AgPtCu10 (I4/mmm)

AgPtCu10 was derived from AgCu5 (P4/mmm) by replacing 50% of the Ag by Pt in an ordered pattern.

How was it computed?
The geometry is from r2SCAN (our DFT code, 500 eV cutoff) under symmetry constraints. Values from the hybrid HSE06 (our DFT code) and PBEsol (our DFT code) follow a separate relaxation.

Computing times, on virtual CPUs of a shared AMD EPYC server
Method | k-points | One run
r2SCAN (our DFT code) | 8×8×8 | 1.9 min on 1 CPU
PBEsol (our DFT code) | 8×8×8 | 1.9 min on 1 CPU
r2SCAN+SOC (our DFT code) | 8×8×8 | 2.7 min on 4 CPUs
HISS (our DFT code) | 8×8×8 | 62 s on 16 CPUs
HSE06 (our DFT code) | 8×8×8 | 74 s on 16 CPUs
One run is the wall time to compute the 12-atom cell from scratch, at fixed geometry with those k-points, plus any analysis of its bands, orbitals and charges, which differs between methods.

HSE06 tends to make a metal's bands too wide and its moments too large, so a GGA is often nearer to measurement. The density of states is a broadened average over interpolated bands, and can be 20% or more from the value at the Fermi level itself.

Where are the atoms?
The crystal is tetragonal (I4/mmm). Its primitive cell in POSCAR format:
AgPtCu10
1.0
-2.701 2.701 0
-2.701 -2.701 0
2.701 0 10.109
Cu Pt Ag
10 1 1
Direct
0 0 0
0.5 0.5 0
0.1581 0.1581 0.3162
0.6581 0.6581 0.3162
0.3419 0.3419 0.6838
0.8419 0.8419 0.6838
0.0793 0.5793 0.1586
0.5788 0.0788 0.1577
0.4207 0.9207 0.8414
0.9212 0.4212 0.8423
0.25 0.75 0.5
0.75 0.25 0.5

What does the calculation predict?
Formation energy (eV/atom): r2SCAN gives 0.003, HSE06 gives −0.018, PBEsol gives 0.008
Volume per atom (Å³): r2SCAN gives 12.29, HSE06 gives 12.76, PBEsol gives 12.12
Bulk modulus (GPa): r2SCAN gives 163, PBEsol gives 171
Density of states within 0.4 eV of E_F (states/eV per atom): r2SCAN gives 0.27, HSE06 gives 0.22, PBEsol gives 0.29
Shear modulus (GPa): r2SCAN gives 44, PBEsol gives 51

It has no band gap in r2SCAN. It has none in HISS or HSE06 either. The force field EAM disagrees on the bulk modulus, giving 107 GPa. Local-orbital PBEsol in the program SIESTA has no result, as its relaxation didn't settle in 14 steps.

What is known of its stability?
At 0 K, PBEsol finds no imaginary vibration at the zone centre.